Crystal record: PbNiBO4 (Ccc2)

The starting structure is that of CaAlBO4 (Ccc2), with Al replaced by Ni, and Ca replaced by Pb.

Method
VASP relaxed the atoms and the lattice in PBE+U, with PBE PAW potentials (B, O, Ni_pv, Pb_d), a 520 eV cutoff, Gaussian smearing of 0.05 eV, U = 6.2 eV on Ni d and 3×3×4 k-points along the computed cell's own vectors. r2SCAN was run once at that geometry, with no U, from the same starting spins. The spins are collinear and spin–orbit coupling is left out, so no moment has an orbital part. An atom's moment is the part within a sphere round it, so the atoms' moments needn't add up to the cell's. In a test, such moments on V to Ni lay typically 0.2 to 0.4 μB from measured ordered moments. In a test, a search of spin orders like the one below ended with antiparallel spins for three in four known antiferromagnets, and with parallel ones for seven in eight ferromagnets.

Computing times, on virtual CPUs of a shared Intel Xeon server
Method | k-points | Work | Runs | Total CPU time
PBE+U (VASP) | 3×3×4 | 1 cell of 28 atoms, relaxed | 19 | 74 h
r2SCAN (VASP) | 3×3×4 | 1 cell of 28 atoms, fixed geometry | 1 | 1.7 h
A total includes any relaxation, mostly from another method's geometry, and further runs for band edges, spin states, other properties or references, whose cells and meshes can differ.

A machine-learned potential finds that the relaxed structure, once disturbed, distorts and gains about 17 meV per atom or more. In a metal, r2SCAN tends to overstate moments. The PBE+U formation energy is against the pure elements, each relaxed by the same method but with no U on Ni. It includes the fitted corrections of Wang et al. (2021) that the Materials Project uses: −0.687 eV for each O and −2.541 eV for each Ni. In a test on known compounds, such values lay typically 0.05 eV per atom from measured enthalpies, and over 0.18 in one case of ten. It doesn't show whether the crystal is stable against other compounds.

Results
Net spin moment of the 28-atom cell: PBE+U gives 8.55 μB, r2SCAN gives 9.57 μB
Formation energy: PBE+U gives −1.743 eV/atom
Volume: PBE+U gives 14.92 Å³ per atom

In PBE+U the state given has parallel spins, and no gap or one of under 0.1 eV. Its spins started with sizes of 1 μB on Ni. The crystal was first relaxed from a start with parallel spins, and two other patterns of signs were then tried at that geometry. The first state is the one given. The nearest other had antiparallel spins that cancel, and lay 12 meV per atom of Ni above it. An order that wasn't tried may lie lower. The relaxation kept the symmetry of the atoms and their starting spins. Any distortions of under 0.02 Å were then averaged out. r2SCAN reached another spin state than PBE+U did.

Structure
The crystal is orthorhombic (Ccc2). Its 28-atom cell in extended XYZ format, in Å:
28
Lattice="4.2333 -8.0119 0 4.2333 8.0119 0 0 0 6.1603" pbc="T T T"
B 6.288 -1.743 3.218
B 2.179 -1.743 0.138
B 6.288 1.743 0.138
B 2.179 1.743 3.218
O 5.663 2.122 1.312
O 3.893 4.338 0.042
O 5.798 2.143 5.069
O 2.668 -2.143 5.069
O 5.798 -2.143 1.989
O 2.668 2.143 1.989
O 4.573 4.338 3.122
O 1.058 0.913 3.305
O 5.663 -2.122 4.392
O 4.573 -4.338 0.042
O 7.409 -0.913 3.305
O 3.893 -4.338 3.122
O 1.058 -0.913 0.225
O 2.804 -2.122 1.312
O 2.804 2.122 4.392
O 7.409 0.913 0.225
Ni 4.3 -3.323 1.585
Ni 4.166 3.323 1.585
Ni 4.3 3.323 4.666
Ni 4.166 -3.323 4.666
Pb 1.288 1.565 0.046
Pb 1.288 -1.565 3.126
Pb 7.178 -1.565 0.046
Pb 7.178 1.565 3.126

Spin moments in μB, in the same order of atoms:
PBE+U: 0.00 0.00 0.00 0.00 0.02 0.21 0.02 0.02 0.02 0.02 0.21 −0.04 0.02 0.21 −0.04 0.21 −0.04 0.02 0.02 −0.04 1.88 1.88 1.88 1.88 −0.03 −0.03 −0.03 −0.03
r2SCAN: 0.00 0.00 0.00 0.00 0.08 0.34 0.09 0.09 0.09 0.09 0.34 −0.02 0.08 0.34 −0.02 0.34 −0.02 0.08 0.08 −0.02 1.82 1.82 1.82 1.82 −0.03 −0.03 −0.03 −0.03